ZnHg2S2Se (C2)

This crystal was modelled from CdHg2S2Se (C2; itself made from HgS by substitution) by replacing Cd by Zn.

VASP relaxed the cell in r2SCAN+rVV10, with PBE PAW potentials (S, Zn, Se, Hg), a 450 eV cutoff, Gaussian smearing of 0.02 eV. That geometry also served for the hybrid HSE06 (VASP) and AK13 (VASP). A copy was also relaxed with rev-vdW-DF2 (VASP).

Computing times, on virtual CPUs of a shared Intel Xeon server
Method | k-points | One run
r2SCAN+rVV10 (VASP) | 7×7×3 | 4.4 min on 2 CPUs
rev-vdW-DF2 (VASP) | 7×7×3 | 1.7 min on 1 CPU
AK13 (VASP) | 7×7×3 | 58 s on 1 CPU
r2SCAN (VASP) | 7×7×3 | 5.7 min on 1 CPU
HSE06 (VASP) | 4×4×2 | 2.2 min on 8 CPUs
One run is the wall time to compute the 6-atom cell from scratch, at fixed geometry with those k-points, plus any analysis of its bands, orbitals and charges, which differs between methods.

Spin-orbit coupling is left out of the properties listed below, though the crystal holds Hg. The formation energy's elemental references include the S8 molecule. AK13 is Armiento and Kümmel's GGA for exchange, whose potential mimics the derivative discontinuity, with no correlation.

The crystal is monoclinic (C2). Its primitive cell in POSCAR format:
ZnHg2S2Se
1.0
3.2496 -2.2225 0.1686
3.2496 2.2225 0.1686
0.4226 0 9.519
S Se Zn Hg
2 1 1 2
Direct
0.5439 0.9581 0.362
0.0419 0.4561 0.638
0.5225 0.4775 0
0.5883 0.4117 0.5
0.2854 0.9819 0.8157
0.0181 0.7146 0.1843

Zn has 4 S at 2.36 to 2.39 Å.

Property | Method and value
Band gap (eV) | r2SCAN+rVV10 gives 1.27, HSE06 gives 1.80, rev-vdW-DF2 gives 0.82, AK13 gives 1.82
Formation energy (eV/atom) | r2SCAN+rVV10 gives −0.434, rev-vdW-DF2 gives −0.350
Volume per atom (Å³) | r2SCAN+rVV10 gives 22.86, rev-vdW-DF2 gives 23.05
Harmonic-mean electron mass (m_e) | rev-vdW-DF2 gives 0.658
Harmonic-mean hole mass (m_e) | r2SCAN+rVV10 gives 0.78, rev-vdW-DF2 gives 0.72, AK13 gives 1.14

In r2SCAN+rVV10 the gap is nearly direct; the valence edge is mainly Se p.